Relaxed structures: KNa3Se2

In KNa3Se2, every Se atom was replaced by O, S or Te. Each began in the structure of KNa3Se2, and the atoms and the lattice relaxed within its symmetry.

KNa3Se2 (P-4m2), relaxed in r2SCAN (VASP):
{"group": "P-4m2", "cell": {"a": 4.972, "c": 7.041}, "sites": [["K", "1a", 0, 0, 0], ["Na", "1b", 0.5, 0.5, 0], ["Na", "1c", 0.5, 0.5, 0.5], ["Na", "1d", 0, 0, 0.5], ["Se", "2g", 0, 0.5, 0.2697]]}

KNa3Se2 (P-4m2), relaxed in PBEsol (VASP):
{"group": "P-4m2", "cell": {"a": 4.964, "c": 7.016}, "sites": [["K", "1a", 0, 0, 0], ["Na", "1b", 0.5, 0.5, 0], ["Na", "1c", 0.5, 0.5, 0.5], ["Na", "1d", 0, 0, 0.5], ["Se", "2g", 0, 0.5, 0.2679]]}

KNa3Se2 (P-4m2), relaxed in AM05 (SIESTA):
{"group": "P-4m2", "cell": {"a": 5.005, "c": 7.074}, "sites": [["K", "1a", 0, 0, 0], ["Na", "1b", 0.5, 0.5, 0], ["Na", "1c", 0.5, 0.5, 0.5], ["Na", "1d", 0, 0, 0.5], ["Se", "2g", 0, 0.5, 0.2669]]}

KNa3O2 (P-4m2), unstable to distortion according to a learned potential, relaxed in PBEsol (VASP):
{"group": "P-4m2", "cell": {"a": 4.082, "c": 5.771}, "sites": [["K", "1a", 0, 0, 0], ["Na", "1b", 0.5, 0.5, 0], ["Na", "1c", 0.5, 0.5, 0.5], ["Na", "1d", 0, 0, 0.5], ["O", "2g", 0, 0.5, 0.2691]]}

KNa3S2 (P-4m2), relaxed in PBEsol (VASP):
{"group": "P-4m2", "cell": {"a": 4.772, "c": 6.744}, "sites": [["K", "1a", 0, 0, 0], ["Na", "1b", 0.5, 0.5, 0], ["Na", "1c", 0.5, 0.5, 0.5], ["Na", "1d", 0, 0, 0.5], ["S", "2g", 0, 0.5, 0.2684]]}

KNa3Te2 (P-4m2), relaxed in r2SCAN (VASP):
{"group": "P-4m2", "cell": {"a": 5.325, "c": 7.532}, "sites": [["K", "1a", 0, 0, 0], ["Na", "1b", 0.5, 0.5, 0], ["Na", "1c", 0.5, 0.5, 0.5], ["Na", "1d", 0, 0, 0.5], ["Te", "2g", 0, 0.5, 0.2687]]}

KNa3Te2 (P-4m2), relaxed in PBEsol (VASP):
{"group": "P-4m2", "cell": {"a": 5.298, "c": 7.49}, "sites": [["K", "1a", 0, 0, 0], ["Na", "1b", 0.5, 0.5, 0], ["Na", "1c", 0.5, 0.5, 0.5], ["Na", "1d", 0, 0, 0.5], ["Te", "2g", 0, 0.5, 0.2674]]}

KNa3Te2 (P-4m2), relaxed in AM05 (SIESTA):
{"group": "P-4m2", "cell": {"a": 5.339, "c": 7.548}, "sites": [["K", "1a", 0, 0, 0], ["Na", "1b", 0.5, 0.5, 0], ["Na", "1c", 0.5, 0.5, 0.5], ["Na", "1d", 0, 0, 0.5], ["Te", "2g", 0, 0.5, 0.2661]]}

KNa3Te2 (P-4m2), held on the lattice of KNa3Se2, relaxed in r2SCAN (VASP):
{"group": "P-4m2", "cell": {"a": 4.972, "c": 7.041}, "sites": [["K", "1a", 0, 0, 0], ["Na", "1b", 0.5, 0.5, 0], ["Na", "1c", 0.5, 0.5, 0.5], ["Na", "1d", 0, 0, 0.5], ["Te", "2g", 0, 0.5, 0.2707]]}

KNa3Te2 (P-4m2), held on the lattice of KNa3Se2, relaxed in PBEsol (VASP):
{"group": "P-4m2", "cell": {"a": 4.964, "c": 7.016}, "sites": [["K", "1a", 0, 0, 0], ["Na", "1b", 0.5, 0.5, 0], ["Na", "1c", 0.5, 0.5, 0.5], ["Na", "1d", 0, 0, 0.5], ["Te", "2g", 0, 0.5, 0.2693]]}
